Relaxed structures from a DFT study of interstitial Au in In2O3 (Ia-3)

They can include metastable forms and reference structures, such as a clean host or a free molecule. Learned potentials proposed many of the starting structures, and made any amorphous part.

A periodic cell (AuIn32O48, charge +4, atomic moments summing to 0.9 μB), relaxed in r2SCAN:
81
Lattice="0 0 -10.1568 0 10.1568 0 10.1568 0 0" pbc="T T T"
In 7.582 7.214 -10.155
O 3.332 1.251 -9.201
O 6.504 3.738 -9.167
O 1.444 6.425 -9.182
O 8.678 8.767 -9.151
Au 1.252 1.147 -8.995
O 9.351 1.319 -8.87
O 6.434 1.015 -8.763
O 0.939 3.714 -8.819
O 6.051 6.487 -8.812
O 4.192 8.723 -8.81
O 3.758 4.062 -8.731
O 8.821 6.025 -8.736
O 1.414 9.009 -8.688
In 5.106 2.568 -7.906
In 10.116 7.544 -7.901
In 2.231 5.075 -7.595
In 7.26 5.098 -7.604
In 7.952 10.149 -7.602
In 3.072 9.926 -7.451
In 10.018 2.745 -7.19
In 5.149 7.568 -7.247
O 1.308 0.972 -6.903
O 3.763 6.024 -6.514
O 6.433 9.205 -6.512
O 4.098 1.386 -6.447
O 6.053 3.656 -6.397
O 8.765 4.21 -6.43
O 0.991 6.456 -6.411
O 9.197 8.755 -6.419
O 8.759 1.387 -6.087
O 1.413 3.693 -6.036
O 6.534 6.42 -6.033
O 3.769 8.725 -5.932
In 5.139 0.001 -5.057
In 10.111 0.01 -5.072
In 2.596 2.244 -5.08
In 5.113 5.1 -5.06
In 2.558 7.226 -5.075
In 7.63 7.955 -5.072
In 7.603 2.913 -5.046
In 0.018 5.096 -5.037
O 1.426 8.835 -4.207
O 6.518 1.354 -4.119
O 3.675 3.758 -4.119
O 8.737 6.425 -4.111
O 1.013 1.407 -3.76
O 3.752 0.984 -3.692
O 9.2 3.658 -3.748
O 4.131 6.513 -3.741
O 6.062 8.715 -3.747
O 6.432 4.118 -3.637
O 1.359 6.056 -3.648
O 8.833 9.208 -3.623
In 0.009 7.589 -2.956
In 5.094 2.559 -2.914
In 2.921 5.117 -2.579
In 7.963 5.104 -2.555
In 2.259 10.091 -2.635
In 7.207 10.149 -2.593
In 10.144 2.575 -2.237
In 5.108 7.6 -2.212
O 8.724 1.041 -1.512
O 1.352 4.117 -1.47
O 4.186 3.709 -1.384
O 6.431 6.045 -1.433
O 1.022 8.709 -1.417
O 3.744 9.184 -1.421
O 5.97 1.414 -1.338
O 9.203 6.556 -1.343
O 8.747 3.75 -0.978
O 3.677 6.399 -0.967
O 6.552 8.818 -0.976
O 1.321 1.339 -0.882
In 9.746 9.792 -0.414
In 7.534 2.264 -0.095
In 2.642 3.107 -0.123
In 5.12 5.099 0.001
In 10.144 5.123 -0.042
In 2.597 7.922 -0.028
In 5.116 10.107 -0.017
